Relaxed structures: HgS

In HgS, one S atom in 16 was replaced by Sb or Bi. All runs used one cell of 32 atoms, in which the atoms and the lattice relaxed.

HgS (F-43m), relaxed in r2SCAN+D3(BJ)-ATM:
{"group": "F-43m", "cell": {"a": 5.905}, "sites": [["Hg", "4a", 0, 0, 0], ["S", "4d", 0.25, 0.25, 0.75]]}

Sb substituting for S in HgS (F-43m), 1 in 16, relaxed in r2SCAN:
{"group": "I-43m", "cell": {"a": 11.927}, "sites": [["Hg", "8c", 0.1303, 0.1303, 0.8697], ["Hg", "24g", 0.1222, 0.1222, 0.3711], ["S", "6b", 0, 0, 0.5], ["S", "24g", 0.0011, 0.254, 0.746], ["Sb", "2a", 0, 0, 0]]}

Sb substituting for S in HgS (F-43m), 1 in 16, relaxed in PBEsol:
{"group": "I-43m", "cell": {"a": 11.82}, "sites": [["Hg", "8c", 0.131, 0.131, 0.869], ["Hg", "24g", 0.1225, 0.1225, 0.3718], ["S", "6b", 0, 0, 0.5], ["S", "24g", 0.0009, 0.2537, 0.7463], ["Sb", "2a", 0, 0, 0]]}

Sb substituting for S in HgS (F-43m), 1 in 16, relaxed in r2SCAN+D3(BJ)-ATM:
{"group": "I-43m", "cell": {"a": 11.878}, "sites": [["Hg", "8c", 0.1305, 0.1305, 0.8695], ["Hg", "24g", 0.122, 0.122, 0.3708], ["S", "6b", 0, 0, 0.5], ["S", "24g", 0.0013, 0.2541, 0.7459], ["Sb", "2a", 0, 0, 0]]}

Sb substituting for S in HgS (F-43m), 1 in 16, relaxed in HSE06:
{"group": "I-43m", "cell": {"a": 11.915}, "sites": [["Hg", "8c", 0.1302, 0.1302, 0.8698], ["Hg", "24g", 0.1227, 0.1227, 0.3722], ["S", "6b", 0, 0, 0.5], ["S", "24g", 0.0006, 0.2538, 0.7462], ["Sb", "2a", 0, 0, 0]]}

Bi substituting for S in HgS (F-43m), 1 in 16, relaxed in r2SCAN:
{"group": "I-43m", "cell": {"a": 11.954}, "sites": [["Bi", "2a", 0, 0, 0], ["Hg", "8c", 0.1343, 0.1343, 0.8657], ["Hg", "24g", 0.122, 0.122, 0.3716], ["S", "6b", 0, 0, 0.5], ["S", "24g", 0.0002, 0.2546, 0.7454]]}

Bi substituting for S in HgS (F-43m), 1 in 16, relaxed in PBEsol:
{"group": "I-43m", "cell": {"a": 11.848}, "sites": [["Bi", "2a", 0, 0, 0], ["Hg", "8c", 0.1348, 0.1348, 0.8652], ["Hg", "24g", 0.1223, 0.1223, 0.3723], ["S", "6b", 0, 0, 0.5], ["S", "24g", 0, 0.2544, 0.2544]]}

Bi substituting for S in HgS (F-43m), 1 in 16, relaxed in r2SCAN+D3(BJ)-ATM:
{"group": "I-43m", "cell": {"a": 11.904}, "sites": [["Bi", "2a", 0, 0, 0], ["Hg", "8c", 0.1345, 0.1345, 0.8655], ["Hg", "24g", 0.1218, 0.1218, 0.3712], ["S", "6b", 0, 0, 0.5], ["S", "24g", 0.0004, 0.2548, 0.7452]]}

Bi substituting for S in HgS (F-43m), 1 in 16, relaxed in HSE06:
{"group": "I-43m", "cell": {"a": 11.947}, "sites": [["Bi", "2a", 0, 0, 0], ["Hg", "8c", 0.1347, 0.1347, 0.8653], ["Hg", "24g", 0.1225, 0.1225, 0.3729], ["S", "6b", 0, 0, 0.5], ["S", "24g", 0.0002, 0.2541, 0.2541]]}
